Crystal record: BaSrZrRuO6 (F-43m)

BaSrZrRuO6 was modelled from Sr2ZrRuO6 (I4/m; itself made from SrZrO3 by substitution) by replacing 50% of the Sr by Ba in an ordered pattern.

Method
Structure relaxed by PBEsol in the program VASP. Also run on that structure: LAK (VASP). Relaxed separately: the machine-learned potential MACE-MPA-0.

Computing times, on virtual CPUs of a shared server
Method | k-points | One run
PBEsol (VASP) | 8×8×8 | 3 min on 2 CPUs
LAK (VASP) | 8×8×8 | 6 min on 4 CPUs
MACE-MPA-0 | n/a | under 1 s on 1 CPU
One run is the wall time to compute the 10-atom cell from scratch, at fixed geometry with those k-points, plus any analysis of its bands, orbitals and charges, which differs between methods.

PBEsol often misses the gap of magnetic compounds like this one. Bulk BaSrZrRuO6 was computed with parallel spins. At its relaxed geometry under PBEsol, one antiparallel start ends about 85 meV per magnetic atom higher, and no other order was tried.

Structure
The crystal is cubic (F-43m). Its primitive cell in POSCAR format:
BaSrZrRuO6
1.0
-2.8623 4.0479 -2.8623
2.8623 4.0479 2.8623
2.8623 -4.0479 -2.8623
O Ba Sr Zr Ru
6 1 1 1 1
Direct
0.2558 0.7442 0
0.7442 0.7442 0.4883
0.2558 0.2558 0.5117
0.7442 0.2558 0
0.2558 0.2558 0
0.7442 0.7442 0
0.75 0.25 0.5
0.25 0.75 0.5
0 0 0
0.5 0.5 0

Properties
Formation energy (eV/atom): PBEsol gives −2.657, MACE-MPA-0 gives −2.651
Spin moment per atom (μB): PBEsol gives 0.20, LAK gives 0.20
Volume per atom (Å³): PBEsol gives 13.27, MACE-MPA-0 gives 13.95
Bulk modulus (GPa): MACE-MPA-0 gives 162

It has no band gap in PBEsol, and the states at the Fermi level are mainly Ru d.

Stability
At 0 K, MACE-MPA-0 finds it unstable, with imaginary vibration at the zone centre (down to 62i cm⁻¹). Its PBEsol energy of mixing from Sr2ZrRuO6 and Ba2ZrRuO6 in the I4/m structure is +9 meV/atom.